Magnetic moments of PrMn3B4O12 (R32)

The starting structure is that of NdFe3B4O12 (R32), with Nd replaced by Pr, and Fe replaced by Mn.

Method
VASP relaxed the atoms and the lattice in PBE+U, with PBE PAW potentials (B, O, Mn_pv, Pr_3), a 520 eV cutoff, Gaussian smearing of 0.05 eV, U = 3.9 eV on Mn d and 4×4×4 k-points along the computed cell's own vectors. r2SCAN was run once at that geometry, with no U, from the same starting spins. The spins are collinear and spin–orbit coupling is left out, so no moment has an orbital part. An atom's moment is the part within a sphere round it, so the atoms' moments needn't add up to the cell's. In a test, such moments on V to Ni lay typically 0.2 to 0.4 μB from measured ordered moments. In a test, a search of spin orders like the one below ended with antiparallel spins for three in four known antiferromagnets, and with parallel ones for seven in eight ferromagnets.

Computing times, on virtual CPUs of a shared server
Method | k-points | Work | Runs | Total CPU time
PBE+U (VASP) | 4×4×4 | 1 cell of 20 atoms, relaxed | 5 | 83 min
r2SCAN (VASP) | 4×4×4 | 1 cell of 20 atoms, fixed geometry | 1 | 14 min
A total includes any relaxation, mostly from another method's geometry, and further runs for band edges, spin states, other properties or references, whose cells and meshes can differ.

A machine-learned potential finds that the relaxed structure, once disturbed, distorts and gains about 28 meV per atom or more. The 4f electrons of Pr are frozen in the core, as in Pr³⁺, so no computed moment includes theirs. By Hund's rules the free ion has 3.2 μB, from spin and orbit together, and a crystal's field can lower that. In a metal, r2SCAN tends to overstate moments. The PBE+U formation energy is against the pure elements, each relaxed by the same method but with no U on Mn. It includes the fitted corrections of Wang et al. (2021) that the Materials Project uses: −0.687 eV for each O and −1.668 eV for each Mn. In a test on known compounds, such values lay typically 0.05 eV per atom from measured enthalpies, and over 0.18 in one case of ten. It doesn't show whether the crystal is stable against other compounds.

Structure
The crystal is trigonal, R32 (No. 155, hexagonal axes), with a = 9.730 Å, c = 7.856 Å. These and the sites are of the conventional cell, and the computed one has 20 atoms.

Element | Site | Position | Spin moment in PBE+U, without the 4f electrons of Pr (μB) | Spin moment in r2SCAN, without the 4f electrons of Pr (μB)
B | 9e | 0, 0.5510, 1/2 | 0.02 | 0.02
B | 3b | 0, 0, 1/2 | 0.04 | 0.04
O | 18f | 0.1892, 0.2097, 0.1856 | −0.03 | 0.00
O | 9e | 0, 0.1428, 1/2 | −0.09 | −0.03
O | 9e | 0, 0.4069, 1/2 | −0.10 | −0.05
Mn | 9d | 0, 0.4520, 0 | 4.12 | 3.91
Pr | 3a | 0, 0, 0 | 0.01 | 0.02

Results
Net spin moment of the 20-atom cell, without the 4f electrons of Pr: PBE+U gives 12.00 μB, r2SCAN gives 11.99 μB
Formation energy: PBE+U gives −2.645 eV/atom
Volume: PBE+U gives 10.74 Å³ per atom

In PBE+U the state given has parallel spins, and no gap or one of under 0.1 eV. Its spins started with sizes of 5 μB on Mn. The crystal was first relaxed from a start with parallel spins, and one other pattern of signs was then tried at that geometry. The first state is the one given. The other had antiparallel spins that don't cancel, with a net moment of 4.03 μB for this cell, and lay 108 meV per atom of Mn above it. An order that wasn't tried may lie lower. The relaxation kept the symmetry of the atoms and their starting spins. Any distortions of under 0.02 Å were then averaged out.